Relaxed structures: La2AgCu4Ge3

In La2AgCu4Ge3, one Ge atom in 12 (4-fold site) was replaced by Zn or Ga. All runs used one cell of 40 atoms, in which the atoms and the lattice relaxed.

La2AgCu4Ge3 (P-4m2), relaxed in r2SCAN:
{"group": "P-4m2", "cell": {"a": 4.297, "c": 9.964}, "sites": [["Ag", "1c", 0.5, 0.5, 0.5], ["Cu", "1a", 0, 0, 0], ["Cu", "1b", 0.5, 0.5, 0], ["Cu", "2g", 0, 0.5, 0.6316], ["Ge", "1d", 0, 0, 0.5], ["Ge", "2g", 0, 0.5, 0.8719], ["La", "2g", 0, 0.5, 0.24]]}

La2AgCu4Ge3 (P-4m2), relaxed in PBEsol:
{"group": "P-4m2", "cell": {"a": 4.245, "c": 9.918}, "sites": [["Ag", "1c", 0.5, 0.5, 0.5], ["Cu", "1a", 0, 0, 0], ["Cu", "1b", 0.5, 0.5, 0], ["Cu", "2g", 0, 0.5, 0.6337], ["Ge", "1d", 0, 0, 0.5], ["Ge", "2g", 0, 0.5, 0.8725], ["La", "2g", 0, 0.5, 0.2415]]}

La2AgCu4Ge3 (P-4m2), relaxed in HSE06:
{"group": "P-4m2", "cell": {"a": 4.309, "c": 10.046}, "sites": [["Ag", "1c", 0.5, 0.5, 0.5], ["Cu", "1a", 0, 0, 0], ["Cu", "1b", 0.5, 0.5, 0], ["Cu", "2g", 0, 0.5, 0.6327], ["Ge", "1d", 0, 0, 0.5], ["Ge", "2g", 0, 0.5, 0.8714], ["La", "2g", 0, 0.5, 0.2378]]}

La2AgCu4Ge3 (P-4m2), relaxed in HSEsol:
{"group": "P-4m2", "cell": {"a": 4.264, "c": 9.908}, "sites": [["Ag", "1c", 0.5, 0.5, 0.5], ["Cu", "1a", 0, 0, 0], ["Cu", "1b", 0.5, 0.5, 0], ["Cu", "2g", 0, 0.5, 0.6322], ["Ge", "1d", 0, 0, 0.5], ["Ge", "2g", 0, 0.5, 0.8719], ["La", "2g", 0, 0.5, 0.2387]]}

Zn substituting for Ge (4-fold site) in La2AgCu4Ge3 (P-4m2), 1 in 12, relaxed in r2SCAN:
{"group": "I-4m2", "cell": {"a": 8.583, "c": 19.997}, "sites": [["Ag", "8g", 0.2439, 0.2439, 0], ["Cu", "2c", 0, 0.5, 0.25], ["Cu", "2d", 0, 0.5, 0.75], ["Cu", "4e", 0, 0, 0.2507], ["Cu", "8h", 0.2495, 0.2505, 0.75], ["Cu", "8i", 0, 0.25, 0.5642], ["Cu", "8i", 0, 0.2575, 0.0686], ["Ge", "2b", 0, 0, 0.5], ["Ge", "4f", 0, 0.5, 0], ["Ge", "8i", 0, 0.2487, 0.1866], ["Ge", "8i", 0, 0.2497, 0.685], ["La", "8i", 0, 0.2486, 0.3706], ["La", "8i", 0, 0.2528, 0.8682], ["Zn", "2a", 0, 0, 0]]}

Zn substituting for Ge (4-fold site) in La2AgCu4Ge3 (P-4m2), 1 in 12, relaxed in PBEsol:
{"group": "I-4m2", "cell": {"a": 8.483, "c": 19.887}, "sites": [["Ag", "8g", 0.244, 0.244, 0], ["Cu", "2c", 0, 0.5, 0.25], ["Cu", "2d", 0, 0.5, 0.75], ["Cu", "4e", 0, 0, 0.2509], ["Cu", "8h", 0.2492, 0.2508, 0.75], ["Cu", "8i", 0, 0.25, 0.5651], ["Cu", "8i", 0, 0.2571, 0.0695], ["Ge", "2b", 0, 0, 0.5], ["Ge", "4f", 0, 0.5, 0.5], ["Ge", "8i", 0, 0.2488, 0.1871], ["Ge", "8i", 0, 0.2498, 0.6852], ["La", "8i", 0, 0.2486, 0.3713], ["La", "8i", 0, 0.2522, 0.869], ["Zn", "2a", 0, 0, 0]]}

Zn substituting for Ge (4-fold site) in La2AgCu4Ge3 (P-4m2), 1 in 12, relaxed in HSE06:
{"group": "I-4m2", "cell": {"a": 8.62, "c": 20.146}, "sites": [["Ag", "8g", 0.245, 0.245, 0], ["Cu", "2c", 0, 0.5, 0.25], ["Cu", "2d", 0, 0.5, 0.75], ["Cu", "4e", 0, 0, 0.2504], ["Cu", "8h", 0.2498, 0.2502, 0.25], ["Cu", "8i", 0, 0.2498, 0.5651], ["Cu", "8i", 0, 0.2612, 0.0686], ["Ge", "2b", 0, 0, 0.5], ["Ge", "4f", 0, 0.5, 0.5009], ["Ge", "8i", 0, 0.2482, 0.1857], ["Ge", "8i", 0, 0.2494, 0.6851], ["La", "8i", 0, 0.2481, 0.3697], ["La", "8i", 0, 0.2544, 0.8666], ["Zn", "2a", 0, 0, 0]]}

Zn substituting for Ge (4-fold site) in La2AgCu4Ge3 (P-4m2), 1 in 12, relaxed in HSEsol:
{"group": "I-4m2", "cell": {"a": 8.527, "c": 19.875}, "sites": [["Ag", "8g", 0.2451, 0.2451, 0], ["Cu", "2c", 0, 0.5, 0.25], ["Cu", "2d", 0, 0.5, 0.75], ["Cu", "4e", 0, 0, 0.2505], ["Cu", "8h", 0.25, 0.25, 0.25], ["Cu", "8i", 0, 0.2499, 0.5649], ["Cu", "8i", 0, 0.2601, 0.0684], ["Ge", "2b", 0, 0, 0.5], ["Ge", "4f", 0, 0.5, 0.5007], ["Ge", "8i", 0, 0.2483, 0.186], ["Ge", "8i", 0, 0.2495, 0.6852], ["La", "8i", 0, 0.2484, 0.37], ["La", "8i", 0, 0.2539, 0.8672], ["Zn", "2a", 0, 0, 0]]}

Ga substituting for Ge (4-fold site) in La2AgCu4Ge3 (P-4m2), 1 in 12, relaxed in r2SCAN:
{"group": "I-4m2", "cell": {"a": 8.582, "c": 19.997}, "sites": [["Ag", "8g", 0.2462, 0.2462, 0], ["Cu", "2c", 0, 0.5, 0.25], ["Cu", "2d", 0, 0.5, 0.75], ["Cu", "4e", 0, 0, 0.2505], ["Cu", "8h", 0.2497, 0.2503, 0.75], ["Cu", "8i", 0, 0.2501, 0.5649], ["Cu", "8i", 0, 0.2527, 0.0679], ["Ga", "2a", 0, 0, 0], ["Ge", "2b", 0, 0, 0.5], ["Ge", "4f", 0, 0.5, 0.0005], ["Ge", "8i", 0, 0.2495, 0.1865], ["Ge", "8i", 0, 0.2498, 0.6853], ["La", "8i", 0, 0.2494, 0.3706], ["La", "8i", 0, 0.252, 0.8689]]}

Ga substituting for Ge (4-fold site) in La2AgCu4Ge3 (P-4m2), 1 in 12, relaxed in PBEsol:
{"group": "I-4m2", "cell": {"a": 8.479, "c": 19.903}, "sites": [["Ag", "8g", 0.2464, 0.2464, 0], ["Cu", "2c", 0, 0.5, 0.25], ["Cu", "2d", 0, 0.5, 0.75], ["Cu", "4e", 0, 0, 0.2505], ["Cu", "8h", 0.2496, 0.2504, 0.75], ["Cu", "8i", 0, 0.2502, 0.566], ["Cu", "8i", 0, 0.2528, 0.0688], ["Ga", "2a", 0, 0, 0], ["Ge", "2b", 0, 0, 0.5], ["Ge", "4f", 0, 0.5, 0.0003], ["Ge", "8i", 0, 0.2496, 0.1869], ["Ge", "8i", 0, 0.2497, 0.6856], ["La", "8i", 0, 0.2495, 0.3713], ["La", "8i", 0, 0.2517, 0.8697]]}

Ga substituting for Ge (4-fold site) in La2AgCu4Ge3 (P-4m2), 1 in 12, relaxed in HSE06:
{"group": "I-4m2", "cell": {"a": 8.611, "c": 20.161}, "sites": [["Ag", "8g", 0.2467, 0.2467, 0], ["Cu", "2c", 0, 0.5, 0.25], ["Cu", "2d", 0, 0.5, 0.75], ["Cu", "4e", 0, 0, 0.2504], ["Cu", "8h", 0.2499, 0.2501, 0.25], ["Cu", "8i", 0, 0.2501, 0.5655], ["Cu", "8i", 0, 0.2543, 0.0682], ["Ga", "2a", 0, 0, 0], ["Ge", "2b", 0, 0, 0.5], ["Ge", "4f", 0, 0.5, 0.0001], ["Ge", "8i", 0, 0.2493, 0.186], ["Ge", "8i", 0, 0.2497, 0.6851], ["La", "8i", 0, 0.2492, 0.3697], ["La", "8i", 0, 0.2531, 0.8675]]}

Ga substituting for Ge (4-fold site) in La2AgCu4Ge3 (P-4m2), 1 in 12, relaxed in HSEsol:
{"group": "I-4m2", "cell": {"a": 8.52, "c": 19.885}, "sites": [["Ag", "8g", 0.2467, 0.2467, 0], ["Cu", "2c", 0, 0.5, 0.25], ["Cu", "2d", 0, 0.5, 0.75], ["Cu", "4e", 0, 0, 0.2504], ["Cu", "8h", 0.2499, 0.2501, 0.25], ["Cu", "8i", 0, 0.2501, 0.5653], ["Cu", "8i", 0, 0.254, 0.0679], ["Ga", "2a", 0, 0, 0], ["Ge", "2b", 0, 0, 0.5], ["Ge", "4f", 0, 0.5, 0.0002], ["Ge", "8i", 0, 0.2493, 0.1862], ["Ge", "8i", 0, 0.2497, 0.6853], ["La", "8i", 0, 0.2493, 0.3701], ["La", "8i", 0, 0.2529, 0.868]]}
